Orthorhombic Pr2NiB10 from first principles

The starting structure is Materials Project mp-1209651.

Method
VASP relaxed the atoms and the lattice in PBE, with PBE PAW potentials (B, Ni_pv, Pr_3), a 520 eV cutoff, Gaussian smearing of 0.1 eV and 5×3×6 k-points along the computed cell's own vectors. The spins are collinear and spin–orbit coupling is left out, so no moment has an orbital part. An atom's moment is the part within a sphere round it, so the atoms' moments needn't add up to the cell's.

Computing times, on virtual CPUs of a shared server
Method | k-points | Work | Runs | Total CPU time
PBE (VASP) | 5×3×6 | 1 cell of 26 atoms, relaxed | 3 | 71 min
A total includes any relaxation, mostly from another method's geometry, and further runs for band edges, spin states, other properties or references, whose cells and meshes can differ.

The 4f electrons of Pr are frozen in the core, as in Pr³⁺, so no computed moment includes theirs. By Hund's rules the free ion has 3.2 μB, from spin and orbit together, and a crystal's field can lower that. The PBE formation energy is against the pure elements, each relaxed by the same method, and has no fitted corrections. In a test on known compounds, such values lay typically 0.05 eV per atom from measured enthalpies, and over 0.18 in one case of ten. It doesn't show whether the crystal is stable against other compounds.

Structure
The crystal is orthorhombic (Pbam). Its 26-atom cell in fractional coordinates:
a, b, c = 5.648, 11.264, 4.208 Å; α, β, γ = 90°, 90°, 90°
B 0.3742 0.0417 0
B 0.6258 0.9583 0
B 0.1258 0.5417 0
B 0.8742 0.4583 0
B 0.3434 0.1975 0
B 0.6566 0.8025 0
B 0.1566 0.6975 0
B 0.8434 0.3025 0
B 0.0343 0.1873 0
B 0.9657 0.8127 0
B 0.4657 0.6873 0
B 0.5343 0.3127 0
B 0.2015 0.1144 0.3
B 0.7985 0.8856 0.7
B 0.7985 0.8856 0.3
B 0.2985 0.6144 0.7
B 0.2015 0.1144 0.7
B 0.7015 0.3856 0.3
B 0.7015 0.3856 0.7
B 0.2985 0.6144 0.3
Ni 0 0 0
Ni 0.5 0.5 0
Pr 0.1896 0.363 0.5
Pr 0.8104 0.637 0.5
Pr 0.3104 0.863 0.5
Pr 0.6896 0.137 0.5

Spin moments in μB, without the 4f electrons of Pr, in the same order of atoms:
PBE: 0.00 0.00 0.00 0.00 0.00 0.00 0.00 0.00 0.00 0.00 0.00 0.00 0.00 0.00 0.00 0.00 0.00 0.00 0.00 0.00 0.00 0.00 0.00 0.00 0.00 0.00

Results
Property | Method and value
Net spin moment of the 26-atom cell, without the 4f electrons of Pr | PBE gives 0.00 μB
Formation energy | PBE gives −0.524 eV/atom
Volume | PBE gives 10.30 Å³ per atom

In PBE the state given has no atom with a moment of 0.1 μB or more, and no gap or one of under 0.1 eV. Its spins started with sizes of 1.5 μB on Ni. The crystal was first relaxed from a start with parallel spins, and one other pattern of signs was then tried at that geometry. That ended with much the same moments as the first. An order that wasn't tried may lie lower. The relaxation kept the symmetry of the atoms and their starting spins. Any distortions of under 0.02 Å were then averaged out.